Relaxed structures: MgRuO4

Films of MgRuO4 with (001) faces were cut to different thicknesses. Each has the bulk's composition, and bare surfaces. Indices refer to the conventional cell of the ordered crystal (P2/c). The in-plane lattice was held at the bulk's, and all atoms relaxed.

MgRuO4 (P2/c), relaxed in AM05 (SIESTA):
{"group": "P2/c", "cell": {"a": 4.548, "b": 5.642, "c": 5.067, "beta": 92.41}, "sites": [["Mg", "2e", 0, 0.1646, 0.75], ["O", "4g", 0.2386, 0.1276, 0.1092], ["O", "4g", 0.2869, 0.3952, 0.5615], ["Ru", "2f", 0.5, 0.3418, 0.25]]}

The (001) surface of MgRuO4 (P2/c), 5.0 Å film, relaxed in r2SCAN (our DFT code):
12
Lattice="4.5321 0 0 0 5.5975 0 0 0 17.4024" pbc="T T F"
O 1.084 2.544 6.596
O 1.136 5.27 6.68
Ru 1.824 3.842 7.48
Mg 4.53 1.004 7.558
O 3.339 4.723 7.98
O 2.995 2.07 8.246
O 1.137 3.528 9.156
O 0.793 0.875 9.423
Mg 4.134 4.594 9.845
Ru 2.308 1.755 9.922
O 2.996 0.327 10.723
O 3.048 3.054 10.806

The (001) surface of MgRuO4 (P2/c), 5.0 Å film, relaxed in PBEsol (our DFT code):
12
Lattice="4.5206 0 0 0 5.6067 0 0 0 17.4024" pbc="T T F"
O 1.089 2.512 6.6
O 1.114 5.235 6.676
Ru 1.817 3.825 7.489
Mg 4.518 0.991 7.551
O 3.318 4.734 7.99
O 2.997 2.087 8.238
O 1.125 3.52 9.164
O 0.803 0.872 9.412
Ru 2.304 1.781 9.913
Mg 4.124 4.616 9.851
O 3.007 0.372 10.726
O 3.032 3.094 10.802

The (001) surface of MgRuO4 (P2/c), 5.0 Å film, relaxed in AM05 (SIESTA):
12
Lattice="4.5482 0 0 0 5.6419 0 0 0 17.4024" pbc="T T F"
O 1.132 2.518 6.569
O 1.121 5.251 6.652
Mg 0.003 0.999 7.535
Ru 1.834 3.846 7.484
O 3.335 4.772 7.988
O 3.027 2.112 8.247
O 1.12 3.53 9.155
O 0.812 0.87 9.414
Ru 2.312 1.796 9.918
Mg 4.144 4.643 9.867
O 3.025 0.391 10.75
O 3.014 3.124 10.833

The (001) surface of MgRuO4 (P2/c), 7.6 Å film, relaxed in r2SCAN (our DFT code):
18
Lattice="4.5321 0 0 0 5.5975 0 0 0 19.9196" pbc="T T F"
O 1.25 2.382 6.593
O 0.984 5.103 6.635
Ru 1.836 3.783 7.472
Mg 4.46 0.94 7.565
O 3.243 4.752 8.016
O 3.049 2.154 8.471
O 1.017 3.343 9.054
O 0.854 0.536 9.292
Ru 2.016 1.783 9.96
Mg 4.282 4.594 9.96
O 3.177 0.536 10.627
O 3.015 3.343 10.865
O 0.983 2.154 11.448
O 0.789 4.752 11.904
Mg 4.104 0.94 12.354
Ru 2.195 3.783 12.448
O 2.782 2.382 13.327
O 3.047 5.103 13.284

The (001) surface of MgRuO4 (P2/c), 7.6 Å film, relaxed in PBEsol (our DFT code):
18
Lattice="4.5206 0 0 0 5.6067 0 0 0 19.9196" pbc="T T F"
O 1.236 2.366 6.605
O 0.993 5.088 6.655
Ru 1.858 3.768 7.474
Mg 4.448 0.939 7.567
O 3.253 4.767 8.03
O 3.045 2.188 8.45
O 1.041 3.352 9.06
O 0.846 0.559 9.31
Ru 2.011 1.798 9.96
Mg 4.271 4.598 9.96
O 3.176 0.559 10.61
O 2.981 3.352 10.859
O 0.977 2.188 11.47
O 0.768 4.767 11.889
Mg 4.095 0.939 12.352
Ru 2.164 3.768 12.445
O 2.785 2.366 13.314
O 3.028 5.088 13.265

The (001) surface of MgRuO4 (P2/c), 7.6 Å film, relaxed in AM05 (SIESTA):
18
Lattice="4.5482 0 0 0 5.6419 0 0 0 19.9196" pbc="T T F"
O 1.289 2.374 6.563
O 1.011 5.11 6.638
Ru 1.886 3.785 7.46
Mg 4.478 0.953 7.552
O 3.28 4.803 8.024
O 3.068 2.216 8.446
O 1.052 3.364 9.045
O 0.858 0.567 9.308
Ru 2.023 1.817 9.96
Mg 4.297 4.619 9.96
O 3.188 0.567 10.612
O 2.995 3.364 10.875
O 0.978 2.216 11.474
O 0.766 4.803 11.896
Mg 4.116 0.953 12.368
Ru 2.16 3.785 12.46
O 3.035 5.11 13.282
O 2.757 2.374 13.356

The (001) surface of MgRuO4 (P2/c), 10.1 Å film, relaxed in r2SCAN (our DFT code):
24
Lattice="4.5321 0 0 0 5.5975 0 0 0 22.4368" pbc="T T F"
O 1.242 2.513 6.555
O 1.043 5.223 6.642
Mg 4.459 1.024 7.514
Ru 1.857 3.864 7.467
O 3.272 4.83 8.019
O 3.074 2.191 8.382
O 1.043 3.496 9.07
O 0.863 0.763 9.269
Mg 4.222 4.717 9.946
Ru 2.081 1.909 9.954
O 3.217 0.713 10.69
O 2.906 3.405 10.866
O 1.026 2.193 11.571
O 0.714 4.884 11.747
Mg 4.242 0.88 12.491
Ru 1.851 3.689 12.483
O 3.069 4.835 13.168
O 2.889 2.101 13.367
O 0.858 3.407 14.054
O 0.66 0.768 14.417
Mg 4.004 4.574 14.923
Ru 2.075 1.733 14.97
O 2.889 0.374 15.795
O 2.69 3.085 15.882

The (001) surface of MgRuO4 (P2/c), 10.1 Å film, relaxed in PBEsol (our DFT code):
24
Lattice="4.5206 0 0 0 5.6067 0 0 0 22.4368" pbc="T T F"
O 1.227 2.473 6.571
O 1.011 5.181 6.654
Mg 4.44 1.016 7.53
Ru 1.852 3.84 7.472
O 3.254 4.834 8.028
O 3.054 2.224 8.391
O 1.046 3.473 9.077
O 0.858 0.721 9.277
Ru 2.051 1.907 9.96
Mg 4.209 4.71 9.953
O 3.202 0.712 10.677
O 2.909 3.403 10.893
O 1.012 2.204 11.544
O 0.719 4.895 11.76
Mg 4.234 0.897 12.484
Ru 1.871 3.7 12.477
O 3.064 4.885 13.16
O 2.875 2.134 13.359
O 0.868 3.383 14.046
O 0.668 0.773 14.409
Mg 4.003 4.591 14.906
Ru 2.07 1.766 14.965
O 2.911 0.425 15.783
O 2.695 3.134 15.866

The (001) surface of MgRuO4 (P2/c), 10.1 Å film, relaxed in AM05 (SIESTA):
24
Lattice="4.5482 0 0 0 5.6419 0 0 0 22.4368" pbc="T T F"
O 1.28 2.478 6.529
O 1.022 5.199 6.63
Mg 4.472 1.031 7.516
Ru 1.879 3.859 7.452
O 3.279 4.875 8.012
O 3.08 2.266 8.389
O 1.058 3.477 9.055
O 0.88 0.713 9.27
Mg 4.237 4.726 9.945
Ru 2.064 1.922 9.956
O 3.221 0.715 10.667
O 2.928 3.419 10.904
O 1.017 2.223 11.533
O 0.725 4.926 11.769
Mg 4.257 0.916 12.491
Ru 1.881 3.719 12.481
O 3.066 4.929 13.167
O 2.887 2.164 13.382
O 0.866 3.376 14.048
O 0.666 0.767 14.424
Mg 4.022 4.611 14.921
Ru 2.066 1.783 14.985
O 2.924 0.443 15.806
O 2.666 3.164 15.908

The (001) surface of MgRuO4 (P2/c), 12.6 Å film, relaxed in r2SCAN (our DFT code):
30
Lattice="4.5321 0 0 0 5.5975 0 0 0 24.954" pbc="T T F"
O 1.235 2.438 6.571
O 1.021 5.153 6.638
Mg 4.447 0.957 7.526
Ru 1.844 3.804 7.468
O 3.257 4.772 8.02
O 3.066 2.148 8.406
O 1.044 3.423 9.075
O 0.856 0.663 9.273
Ru 2.057 1.837 9.955
Mg 4.228 4.642 9.956
O 3.185 0.63 10.683
O 2.948 3.335 10.881
O 1.015 2.132 11.534
O 0.748 4.806 11.746
Mg 4.182 0.837 12.477
Ru 1.916 3.635 12.477
O 3.083 4.806 13.208
O 2.817 2.132 13.42
O 0.884 3.335 14.073
O 0.646 0.63 14.271
Ru 1.775 1.837 14.999
Mg 4.136 4.642 14.998
O 2.976 0.663 15.681
O 2.788 3.423 15.879
O 0.766 2.148 16.548
O 0.574 4.772 16.934
Mg 3.917 0.957 17.428
Ru 1.987 3.804 17.486
O 2.81 5.153 18.316
O 2.597 2.438 18.383

The (001) surface of MgRuO4 (P2/c), 12.6 Å film, relaxed in PBEsol (our DFT code):
30
Lattice="4.5206 0 0 0 5.6067 0 0 0 24.954" pbc="T T F"
O 1.23 2.414 6.581
O 1.002 5.127 6.651
Mg 4.436 0.962 7.536
Ru 1.851 3.792 7.47
O 3.25 4.789 8.027
O 3.056 2.187 8.404
O 1.05 3.418 9.076
O 0.859 0.655 9.279
Ru 2.043 1.851 9.957
Mg 4.218 4.649 9.959
O 3.185 0.643 10.671
O 2.942 3.342 10.894
O 1.01 2.148 11.527
O 0.747 4.825 11.753
Mg 4.171 0.848 12.477
Ru 1.911 3.641 12.477
O 3.075 4.825 13.201
O 2.812 2.148 13.427
O 0.88 3.342 14.06
O 0.637 0.643 14.283
Ru 1.779 1.851 14.997
Mg 4.125 4.649 14.995
O 2.963 0.655 15.675
O 2.772 3.418 15.878
O 0.766 2.187 16.55
O 0.572 4.789 16.927
Mg 3.907 0.962 17.418
Ru 1.971 3.792 17.484
O 2.82 5.127 18.303
O 2.592 2.414 18.373

The (001) surface of MgRuO4 (P2/c), 12.6 Å film, relaxed in AM05 (SIESTA):
30
Lattice="4.5482 0 0 0 5.6419 0 0 0 24.954" pbc="T T F"
O 1.288 2.422 6.526
O 1.018 5.147 6.621
Ru 1.882 3.811 7.443
Mg 4.472 0.981 7.511
O 3.278 4.829 8.006
O 3.083 2.225 8.391
O 1.063 3.422 9.045
O 0.882 0.654 9.265
Ru 2.061 1.869 9.947
Mg 4.247 4.667 9.941
O 3.207 0.646 10.655
O 2.962 3.356 10.894
O 1.018 2.169 11.516
O 0.758 4.856 11.753
Mg 4.197 0.864 12.477
Ru 1.923 3.659 12.477
O 3.087 4.856 13.201
O 2.827 2.169 13.438
O 0.884 3.356 14.06
O 0.638 0.646 14.299
Ru 1.784 1.869 15.007
Mg 4.146 4.667 15.013
O 2.963 0.654 15.689
O 2.783 3.422 15.909
O 0.763 2.225 16.562
O 0.568 4.829 16.948
Mg 3.921 0.981 17.442
Ru 1.964 3.811 17.511
O 2.827 5.147 18.333
O 2.557 2.422 18.428
